Relaxed structures: TiPt

Shear strain was applied to TiPt between [100] and [010]. The strain is the decrease of the right angle between them, in hundredths of a radian. Only the atoms relaxed in the strained cells.

TiPt (Pmma), relaxed in BEEF-vdW (VASP):
{"group": "Pmma", "cell": {"a": 4.642, "b": 2.786, "c": 4.884}, "sites": [["Pt", "2f", 0.25, 0.5, 0.3102], ["Ti", "2e", 0.25, 0, 0.8021]]}

TiPt (Pmma), +1.12% shear strain between [100] and [010], relaxed in r2SCAN (our DFT code):
{"group": "P2/c", "cell": {"a": 2.761, "b": 4.853, "c": 4.602, "beta": 90.64}, "sites": [["Pt", "2f", 0.5, 0.3122, 0.25], ["Ti", "2e", 0, 0.1985, 0.75]]}

TiPt (Pmma), +1.12% shear strain between [100] and [010], relaxed in PBEsol (our DFT code):
{"group": "P2/c", "cell": {"a": 2.742, "b": 4.824, "c": 4.571, "beta": 90.64}, "sites": [["Pt", "2f", 0.5, 0.3131, 0.25], ["Ti", "2e", 0, 0.1961, 0.75]]}

TiPt (Pmma), +1.12% shear strain between [100] and [010], relaxed in BEEF-vdW (VASP):
{"group": "P2/c", "cell": {"a": 2.786, "b": 4.884, "c": 4.642, "beta": 90.64}, "sites": [["Pt", "2f", 0.5, 0.3103, 0.25], ["Ti", "2e", 0, 0.1977, 0.75]]}

TiPt (Pmma), +1.12% shear strain between [100] and [010], relaxed in r2SCAN+rVV10 (our DFT code):
{"group": "P2/c", "cell": {"a": 2.751, "b": 4.837, "c": 4.589, "beta": 90.64}, "sites": [["Pt", "2f", 0.5, 0.3124, 0.25], ["Ti", "2e", 0, 0.1982, 0.75]]}

TiPt (Pmma), +1.12% shear strain between [100] and [010], relaxed in HSE06 (our DFT code):
{"group": "P2/c", "cell": {"a": 2.749, "b": 4.846, "c": 4.589, "beta": 90.64}, "sites": [["Pt", "2f", 0.5, 0.3133, 0.25], ["Ti", "2e", 0, 0.2001, 0.75]]}

TiPt (Pmma), +2.25% shear strain between [100] and [010], relaxed in r2SCAN (our DFT code):
{"group": "P2/c", "cell": {"a": 2.761, "b": 4.853, "c": 4.603, "beta": 91.29}, "sites": [["Pt", "2f", 0.5, 0.3122, 0.25], ["Ti", "2e", 0, 0.1984, 0.75]]}

TiPt (Pmma), +2.25% shear strain between [100] and [010], relaxed in PBEsol (our DFT code):
{"group": "P2/c", "cell": {"a": 2.742, "b": 4.824, "c": 4.572, "beta": 91.29}, "sites": [["Pt", "2f", 0.5, 0.3131, 0.25], ["Ti", "2e", 0, 0.196, 0.75]]}

TiPt (Pmma), +2.25% shear strain between [100] and [010], relaxed in BEEF-vdW (VASP):
{"group": "P2/c", "cell": {"a": 2.786, "b": 4.884, "c": 4.643, "beta": 91.29}, "sites": [["Pt", "2f", 0.5, 0.3103, 0.25], ["Ti", "2e", 0, 0.1977, 0.75]]}

TiPt (Pmma), +2.25% shear strain between [100] and [010], relaxed in r2SCAN+rVV10 (our DFT code):
{"group": "P2/c", "cell": {"a": 2.752, "b": 4.837, "c": 4.589, "beta": 91.29}, "sites": [["Pt", "2f", 0.5, 0.3124, 0.25], ["Ti", "2e", 0, 0.1981, 0.75]]}

TiPt (Pmma), +2.25% shear strain between [100] and [010], relaxed in HSE06 (our DFT code):
{"group": "P2/c", "cell": {"a": 2.749, "b": 4.846, "c": 4.59, "beta": 91.29}, "sites": [["Pt", "2f", 0.5, 0.3133, 0.25], ["Ti", "2e", 0, 0.2, 0.75]]}

TiPt (Pmma), +3.38% shear strain between [100] and [010], relaxed in r2SCAN (our DFT code):
{"group": "P2/c", "cell": {"a": 2.761, "b": 4.853, "c": 4.603, "beta": 91.94}, "sites": [["Pt", "2f", 0.5, 0.3123, 0.25], ["Ti", "2e", 0, 0.1983, 0.75]]}

TiPt (Pmma), +3.38% shear strain between [100] and [010], relaxed in PBEsol (our DFT code):
{"group": "P2/c", "cell": {"a": 2.743, "b": 4.824, "c": 4.572, "beta": 91.94}, "sites": [["Pt", "2f", 0.5, 0.3132, 0.25], ["Ti", "2e", 0, 0.1959, 0.75]]}

TiPt (Pmma), +3.38% shear strain between [100] and [010], relaxed in LDA (VASP):
{"group": "P2/c", "cell": {"a": 2.721, "b": 4.793, "c": 4.543, "beta": 91.94}, "sites": [["Pt", "2f", 0.5, 0.313, 0.25], ["Ti", "2e", 0, 0.1948, 0.75]]}

TiPt (Pmma), +3.38% shear strain between [100] and [010], relaxed in BEEF-vdW (VASP):
{"group": "P2/c", "cell": {"a": 2.787, "b": 4.884, "c": 4.643, "beta": 91.94}, "sites": [["Pt", "2f", 0.5, 0.3104, 0.25], ["Ti", "2e", 0, 0.1976, 0.75]]}

TiPt (Pmma), +3.38% shear strain between [100] and [010], relaxed in r2SCAN+rVV10 (our DFT code):
{"group": "P2/c", "cell": {"a": 2.752, "b": 4.837, "c": 4.589, "beta": 91.94}, "sites": [["Pt", "2f", 0.5, 0.3125, 0.25], ["Ti", "2e", 0, 0.198, 0.75]]}

TiPt (Pmma), +3.38% shear strain between [100] and [010], relaxed in HSE06 (our DFT code):
{"group": "P2/c", "cell": {"a": 2.749, "b": 4.846, "c": 4.59, "beta": 91.94}, "sites": [["Pt", "2f", 0.5, 0.3134, 0.25], ["Ti", "2e", 0, 0.1999, 0.75]]}
